Relaxed structures: TiVP2S6

Biaxial strain was applied to a sheet of TiVP2S6 in its plane. Positive strain is tensile. Only the atoms relaxed in the strained cells.

A sheet of TiVP2S6, spin-polarized, relaxed in LDA (GPAW):
10
Lattice="5.7308 -0.0003 0 -2.8651 4.9631 0 0 0 16.1463" pbc="T T F"
S 3.738 0.039 6.515
S 1.031 1.706 6.515
S 3.828 3.217 6.515
P 0 0 6.982
V 2.865 1.654 8.073
Ti 0 3.309 8.073
P 0 0 9.164
S 1.993 0.04 9.631
S 4.7 1.706 9.631
S 1.903 3.217 9.631

A sheet of TiVP2S6, -1.6% biaxial strain in its plane, spin-polarized, relaxed in LDA (GPAW):
10
Lattice="5.6405 -0.0003 0 -2.82 4.885 0 0 0 16.1463" pbc="T T F"
S 3.663 0.038 6.487
S 1.022 1.693 6.487
S 3.776 3.153 6.487
P 0 0 6.979
V 2.82 1.628 8.073
Ti 0 3.257 8.073
P 0 0 9.167
S 1.977 0.039 9.659
S 4.618 1.693 9.659
S 1.865 3.153 9.659

A sheet of TiVP2S6, -0.8% biaxial strain in its plane, spin-polarized, relaxed in LDA (GPAW):
10
Lattice="5.6863 -0.0003 0 -2.8429 4.9247 0 0 0 16.1463" pbc="T T F"
S 3.701 0.039 6.501
S 1.027 1.7 6.501
S 3.802 3.185 6.501
P 0 0 6.981
V 2.843 1.641 8.073
Ti 0 3.283 8.073
P 0 0 9.166
S 1.985 0.039 9.645
S 4.66 1.699 9.645
S 1.885 3.186 9.645

A sheet of TiVP2S6, +0.8% biaxial strain in its plane, spin-polarized, relaxed in LDA (GPAW):
10
Lattice="5.7781 -0.0003 0 -2.8887 5.0041 0 0 0 16.1463" pbc="T T F"
S 3.777 0.04 6.529
S 1.035 1.713 6.529
S 3.855 3.25 6.529
P 0 0 6.983
V 2.889 1.668 8.073
Ti 0 3.336 8.073
P 0 0 9.163
S 2.002 0.04 9.617
S 4.743 1.713 9.617
S 1.923 3.25 9.617

A sheet of TiVP2S6, +1.6% biaxial strain in its plane, spin-polarized, relaxed in LDA (GPAW):
10
Lattice="5.8239 -0.0003 0 -2.9117 5.0438 0 0 0 16.1463" pbc="T T F"
S 3.814 0.04 6.542
S 1.04 1.721 6.542
S 3.882 3.283 6.542
P 0 0 6.984
V 2.912 1.681 8.073
Ti 0 3.362 8.073
P 0 0 9.162
S 2.01 0.04 9.604
S 4.784 1.72 9.604
S 1.942 3.283 9.604
